Relaxed structures: Ta4Nb4AsP7

One point defect at a time was put into Ta4Nb4AsP7: Ta-on-Nb antisite (site 3 of 4); Nb vacancy (site 4 of 4). The perfect cell has 32 atoms. Its lattice was held, and the atoms relaxed.

A neutral Ta-on-Nb antisite (site 3 of 4) in Ta4Nb4AsP7 (Cm), 32-atom cell, relaxed in r2SCAN:
32
Lattice="0 -6.7067 0 7.613 -1.6767 -0.0026 1.1911 -1.6767 10.0569" pbc="T T T"
As 6.901 -5.03 0.62
As 6.9 -1.677 0.616
Ta 1.161 -5.03 1.276
P 3.653 -5.03 1.256
Ta 1.161 -1.676 1.276
P 3.653 -1.677 1.257
Ta 5.425 -6.707 1.927
Ta 5.426 -3.353 1.927
P 1.497 -6.708 3.146
P 1.497 -3.352 3.146
P 5.844 -8.383 3.779
Nb 3.304 -5.03 3.78
P 5.843 -5.031 3.779
Nb 3.305 -1.677 3.782
Ta 7.661 -6.707 4.38
Ta 7.657 -3.353 4.38
P 3.683 -6.703 5.662
P 3.683 -3.357 5.662
P 8.048 -8.381 6.248
P 8.048 -5.032 6.248
Nb 5.497 -8.383 6.282
Nb 5.498 -5.03 6.284
Ta 2.246 -5.03 6.911
Nb 2.247 -1.677 6.91
P 5.869 -6.708 8.158
P 5.873 -3.352 8.159
Nb 7.687 -8.38 8.732
Nb 7.687 -5.034 8.732
P 2.632 -6.705 8.801
P 2.632 -3.355 8.801
Ta 4.448 -8.384 9.433
Ta 4.449 -5.029 9.429

A neutral Ta-on-Nb antisite (site 3 of 4) in Ta4Nb4AsP7 (Cm), 32-atom cell, relaxed in PBEsol:
32
Lattice="0 -6.6729 0 7.5446 -1.6682 0.0214 1.2121 -1.6682 9.9793" pbc="T T T"
As 6.843 -5.005 0.63
As 6.842 -1.668 0.626
Ta 1.151 -5.005 1.271
P 3.627 -5.004 1.257
Ta 1.151 -1.668 1.271
P 3.627 -1.669 1.258
Ta 5.381 -6.673 1.931
Ta 5.381 -3.336 1.931
P 1.499 -6.674 3.127
P 1.499 -3.336 3.127
P 5.803 -8.341 3.768
Nb 3.284 -5.005 3.763
P 5.802 -5.005 3.768
Nb 3.286 -1.668 3.764
Ta 7.604 -6.673 4.372
Ta 7.6 -3.336 4.372
P 3.672 -6.671 5.626
P 3.672 -3.338 5.626
P 7.997 -8.341 6.222
P 7.997 -5.005 6.222
Nb 5.466 -8.341 6.251
Nb 5.467 -5.004 6.253
Ta 2.244 -5.005 6.864
Nb 2.246 -1.668 6.862
P 5.846 -6.674 8.106
P 5.849 -3.336 8.107
Nb 7.643 -8.338 8.686
P 2.635 -6.673 8.734
Nb 7.643 -5.008 8.686
P 2.635 -3.337 8.734
Ta 4.435 -8.341 9.372
Ta 4.435 -5.004 9.368

A neutral Nb vacancy (site 4 of 4) in Ta4Nb4AsP7 (Cm), 32-atom cell, relaxed in r2SCAN:
31
Lattice="0 -6.7067 0 7.613 -1.6767 -0.0026 1.1911 -1.6767 10.0569" pbc="T T T"
As 6.904 -5.035 0.606
As 6.889 -1.673 0.611
Ta 1.169 -5.034 1.275
P 3.662 -5.039 1.274
Ta 1.165 -1.671 1.273
P 3.66 -1.667 1.27
Ta 5.438 -3.371 1.93
Ta 5.451 -6.689 1.952
P 1.515 -3.351 3.14
P 1.5 -6.708 3.154
P 5.873 -8.382 3.81
Nb 3.314 -5.034 3.797
P 5.802 -5.026 3.812
Nb 3.318 -1.669 3.806
Ta 7.663 -3.373 4.349
Ta 7.675 -6.692 4.362
P 3.696 -6.722 5.676
P 3.712 -3.343 5.669
P 8.006 -8.395 6.205
Nb 5.474 -8.383 6.301
P 8.023 -5.027 6.28
Nb 2.224 -5.011 6.857
Nb 2.241 -1.696 6.894
P 5.856 -6.722 8.145
P 5.848 -3.339 8.139
Nb 7.663 -8.383 8.707
Nb 7.668 -5.031 8.717
P 2.64 -6.675 8.793
P 2.635 -3.383 8.793
Ta 4.45 -8.382 9.437
Ta 4.488 -5.026 9.462

A neutral Nb vacancy (site 4 of 4) in Ta4Nb4AsP7 (Cm), 32-atom cell, relaxed in PBEsol:
31
Lattice="0 -6.6729 0 7.5446 -1.6682 0.0214 1.2121 -1.6682 9.9793" pbc="T T T"
As 6.845 -5.011 0.619
As 6.827 -1.662 0.625
Ta 1.16 -5.009 1.272
P 3.636 -5.015 1.268
Ta 1.155 -1.662 1.267
P 3.637 -1.658 1.269
Ta 5.391 -3.355 1.94
Ta 5.403 -6.654 1.96
P 1.5 -6.676 3.136
P 1.514 -3.332 3.122
P 5.829 -8.341 3.794
Nb 3.284 -5.009 3.771
P 5.75 -5.001 3.831
Nb 3.302 -1.661 3.79
Ta 7.603 -3.355 4.346
Ta 7.613 -6.658 4.358
P 3.7 -6.669 5.646
P 3.713 -3.342 5.636
P 7.968 -8.353 6.183
Nb 5.451 -8.342 6.263
P 7.955 -5 6.258
Nb 2.226 -4.986 6.818
Nb 2.245 -1.687 6.849
P 5.832 -6.67 8.072
P 5.824 -3.342 8.067
Nb 7.616 -8.341 8.659
P 2.638 -6.643 8.724
Nb 7.633 -5.005 8.681
P 2.638 -3.364 8.726
Ta 4.44 -8.339 9.365
Ta 4.469 -5.002 9.392
